Crystal record: ZnP2Te (R3m)

ZnP2Te was derived from ZnSb2Te (R3m) by replacing Sb by P.

Structure relaxed by r2SCAN+D3(BJ) in the program VASP. Also run on that structure: the hybrid HSE06+D3(BJ) (VASP). Relaxed separately: rev-vdW-DF2 (Quantum ESPRESSO).

Computing times, on virtual CPUs of a shared Intel Xeon server
Method | k-points | One run
r2SCAN+D3(BJ) (VASP) | 12×12×12 | not given
r2SCAN+D3(BJ) (GPAW) | 12×12×12 | 6 min on 8 CPUs
rev-vdW-DF2 (Quantum ESPRESSO) | 12×12×12 | not given
r2SCAN+rVV10 (VASP) | 12×12×12 | not given
SCAN+rVV10 (VASP) | 12×12×12 | not given
HSE06+D3(BJ) (VASP) | 7×7×7 | not given
One run is the wall time to compute the 4-atom cell from scratch, at fixed geometry with those k-points, plus any analysis of its bands, orbitals and charges, which differs between methods.

Spin-orbit coupling is left out of the properties listed below, though the crystal holds Te. The formation energy's elemental references include orthorhombic P.

Property | r2SCAN+D3(BJ) | HSE06+D3(BJ) | rev-vdW-DF2
Band gap (eV) | 0.20 | 0.39 | 0.11
Formation energy (eV/atom) | 0.045 | n/a | 0.047
Volume per atom (Å³) | 21.54 | n/a | 22.10
Highest phonon at Γ (cm⁻¹) | n/a | n/a | 377

Local-orbital vdW-DF2 in the program SIESTA disagrees on the volume per atom, giving 26.48 Å³.

At 0 K, rev-vdW-DF2 finds no imaginary vibration at the zone centre. In r2SCAN+D3(BJ) it is unstable against its elements.

The crystal is trigonal (R3m). Its primitive cell in JSON:
{"lattice_angstrom": [[3.8188, 0.0, 0.0], [-1.9094, -3.3072, 0.0], [0.0, 2.2048, -6.822]], "species": ["Zn", "P", "P", "Te"], "fractional": [[0.0118, 0.0236, 0.0354], [0.1246, 0.2492, 0.3738], [0.8395, 0.6789, 0.5184], [0.6119, 0.2239, 0.8358]]}